Relaxed structures: Zr2TaC2

In Zr2TaC2, every Zr atom was replaced by Al, V or Nb. Each began in the structure of Zr2TaC2, and the atoms and the lattice relaxed within its symmetry.

Zr2TaC2 (C2/c), relaxed in PBEsol (our DFT code):
{"group": "C2/c", "cell": {"a": 5.555, "b": 9.848, "c": 5.546, "beta": 107.94}, "sites": [["C", "8f", 0.2387, 0.4187, 0.501], ["Ta", "4e", 0, 0.4393, 0.75], ["Zr", "4e", 0, 0.0771, 0.75], ["Zr", "4e", 0, 0.2461, 0.25]]}

Zr2TaC2 (C2/c), relaxed in BEEF-vdW (VASP):
{"group": "C2/c", "cell": {"a": 5.602, "b": 9.937, "c": 5.593, "beta": 107.9}, "sites": [["C", "8f", 0.2387, 0.419, 0.5007], ["Ta", "4e", 0, 0.4391, 0.75], ["Zr", "4e", 0, 0.0774, 0.75], ["Zr", "4e", 0, 0.2461, 0.25]]}

Zr2TaC2 (C2/c), relaxed in r2SCAN+D3(BJ)-ATM (our DFT code):
{"group": "C2/c", "cell": {"a": 5.577, "b": 9.924, "c": 5.568, "beta": 107.79}, "sites": [["C", "8f", 0.2378, 0.4188, 0.5005], ["Ta", "4e", 0, 0.4401, 0.75], ["Zr", "4e", 0, 0.0769, 0.75], ["Zr", "4e", 0, 0.2458, 0.25]]}

Zr2TaC2 (C2/c), relaxed in HSE06 (our DFT code):
{"group": "C2/c", "cell": {"a": 5.567, "b": 9.932, "c": 5.559, "beta": 107.83}, "sites": [["C", "8f", 0.2384, 0.418, 0.5005], ["Ta", "4e", 0, 0.4411, 0.75], ["Zr", "4e", 0, 0.0753, 0.75], ["Zr", "4e", 0, 0.2459, 0.25]]}

Al2TaC2 (C2/c), relaxed in PBEsol (our DFT code):
{"group": "C2/c", "cell": {"a": 5.329, "b": 8.693, "c": 5.363, "beta": 110.37}, "sites": [["Al", "4e", 0, 0.0842, 0.25], ["Al", "4e", 0, 0.2446, 0.75], ["C", "8f", 0.2475, 0.0826, 0.9994], ["Ta", "4e", 0, 0.4232, 0.25]]}

Al2TaC2 (C2/c), relaxed in BEEF-vdW (VASP):
{"group": "C2/c", "cell": {"a": 5.386, "b": 8.717, "c": 5.405, "beta": 110.92}, "sites": [["Al", "4e", 0, 0.0844, 0.25], ["Al", "4e", 0, 0.2449, 0.75], ["C", "8f", 0.2472, 0.0824, 0.9984], ["Ta", "4e", 0, 0.4217, 0.25]]}

Al2TaC2 (C2/c), relaxed in r2SCAN+D3(BJ)-ATM (our DFT code):
{"group": "C2/c", "cell": {"a": 5.344, "b": 8.673, "c": 5.37, "beta": 110.78}, "sites": [["Al", "4e", 0, 0.0835, 0.25], ["Al", "4e", 0, 0.2446, 0.75], ["C", "8f", 0.2482, 0.082, 0.9987], ["Ta", "4e", 0, 0.4218, 0.25]]}

Al2TaC2 (C2/c), relaxed in HSE06 (our DFT code):
{"group": "C2/c", "cell": {"a": 5.372, "b": 8.672, "c": 5.385, "beta": 111.04}, "sites": [["Al", "4e", 0, 0.0834, 0.25], ["Al", "4e", 0, 0.2442, 0.75], ["C", "8f", 0.2492, 0.0821, 0.9974], ["Ta", "4e", 0, 0.4231, 0.25]]}

V2TaC2 (C2/c), relaxed in PBEsol (our DFT code):
{"group": "C2/c", "cell": {"a": 5.177, "b": 8.713, "c": 5.18, "beta": 110.7}, "sites": [["C", "8f", 0.241, 0.086, 0.0042], ["Ta", "4e", 0, 0.4156, 0.25], ["V", "4e", 0, 0.0669, 0.25], ["V", "4e", 0, 0.2508, 0.75]]}

V2TaC2 (C2/c), relaxed in BEEF-vdW (VASP):
{"group": "C2/c", "cell": {"a": 5.229, "b": 8.792, "c": 5.235, "beta": 110.71}, "sites": [["C", "8f", 0.2417, 0.0857, 0.0041], ["Ta", "4e", 0, 0.4157, 0.25], ["V", "4e", 0, 0.0677, 0.25], ["V", "4e", 0, 0.2505, 0.75]]}

V2TaC2 (C2/c), relaxed in r2SCAN+D3(BJ)-ATM (our DFT code):
{"group": "C2/c", "cell": {"a": 5.199, "b": 8.728, "c": 5.204, "beta": 110.86}, "sites": [["C", "8f", 0.2413, 0.0856, 0.0035], ["Ta", "4e", 0, 0.4157, 0.25], ["V", "4e", 0, 0.0672, 0.25], ["V", "4e", 0, 0.2507, 0.75]]}

V2TaC2 (C2/c), relaxed in HSE06 (our DFT code):
{"group": "C2/c", "cell": {"a": 5.191, "b": 8.718, "c": 5.188, "beta": 111.01}, "sites": [["C", "8f", 0.2394, 0.0869, 0.0032], ["Ta", "4e", 0, 0.4163, 0.25], ["V", "4e", 0, 0.0639, 0.25], ["V", "4e", 0, 0.2515, 0.75]]}

Nb2TaC2 (C2/c), relaxed in PBEsol (our DFT code):
{"group": "C2/c", "cell": {"a": 5.414, "b": 9.302, "c": 5.414, "beta": 110.13}, "sites": [["C", "8f", 0.2478, 0.4182, 0.9999], ["Nb", "4e", 0, 0.0753, 0.25], ["Nb", "4e", 0, 0.2492, 0.75], ["Ta", "4e", 0, 0.4256, 0.25]]}

Nb2TaC2 (C2/c), relaxed in BEEF-vdW (VASP):
{"group": "C2/c", "cell": {"a": 5.463, "b": 9.369, "c": 5.462, "beta": 110.23}, "sites": [["C", "8f", 0.2478, 0.4185, 0.9999], ["Nb", "4e", 0, 0.0757, 0.25], ["Nb", "4e", 0, 0.2491, 0.75], ["Ta", "4e", 0, 0.4252, 0.25]]}

Nb2TaC2 (C2/c), relaxed in r2SCAN+D3(BJ)-ATM (our DFT code):
{"group": "C2/c", "cell": {"a": 5.442, "b": 9.332, "c": 5.44, "beta": 110.31}, "sites": [["C", "8f", 0.2472, 0.4188, 0.0001], ["Nb", "4e", 0, 0.0761, 0.25], ["Nb", "4e", 0, 0.249, 0.75], ["Ta", "4e", 0, 0.4256, 0.25]]}

Nb2TaC2 (C2/c), relaxed in HSE06 (our DFT code):
{"group": "C2/c", "cell": {"a": 5.428, "b": 9.328, "c": 5.426, "beta": 110.35}, "sites": [["C", "8f", 0.248, 0.4179, 0], ["Nb", "4e", 0, 0.0742, 0.25], ["Nb", "4e", 0, 0.2492, 0.75], ["Ta", "4e", 0, 0.4265, 0.25]]}

V2TaC2 (C2/c), held on the lattice of Zr2TaC2, spin-polarized, relaxed in r2SCAN (our DFT code):
{"group": "C2/c", "cell": {"a": 5.589, "b": 9.958, "c": 5.58, "beta": 107.77}, "sites": [["C", "8f", 0.2458, 0.0885, 0.5008], ["Ta", "4e", 0, 0.4507, 0.75], ["V", "4e", 0, 0.0384, 0.75], ["V", "4e", 0, 0.247, 0.25]]}

V2TaC2 (C2/c), held on the lattice of Zr2TaC2, spin-polarized, relaxed in PBEsol (our DFT code):
{"group": "C2/c", "cell": {"a": 5.555, "b": 9.848, "c": 5.546, "beta": 107.94}, "sites": [["C", "8f", 0.244, 0.0913, 0.5007], ["Ta", "4e", 0, 0.45, 0.75], ["V", "4e", 0, 0.0389, 0.75], ["V", "4e", 0, 0.2465, 0.25]]}

V2TaC2 (C2/c), held on the lattice of Zr2TaC2, spin-polarized, relaxed in BEEF-vdW (VASP):
{"group": "C2/c", "cell": {"a": 5.602, "b": 9.938, "c": 5.593, "beta": 107.89}, "sites": [["C", "8f", 0.245, 0.0898, 0.5014], ["Ta", "4e", 0, 0.4489, 0.75], ["V", "4e", 0, 0.0402, 0.75], ["V", "4e", 0, 0.2468, 0.25]]}

V2TaC2 (C2/c), held on the lattice of Zr2TaC2, spin-polarized, relaxed in r2SCAN+D3(BJ)-ATM (our DFT code):
{"group": "C2/c", "cell": {"a": 5.577, "b": 9.924, "c": 5.568, "beta": 107.79}, "sites": [["C", "8f", 0.2455, 0.0884, 0.501], ["Ta", "4e", 0, 0.4496, 0.75], ["V", "4e", 0, 0.0394, 0.75], ["V", "4e", 0, 0.2472, 0.25]]}
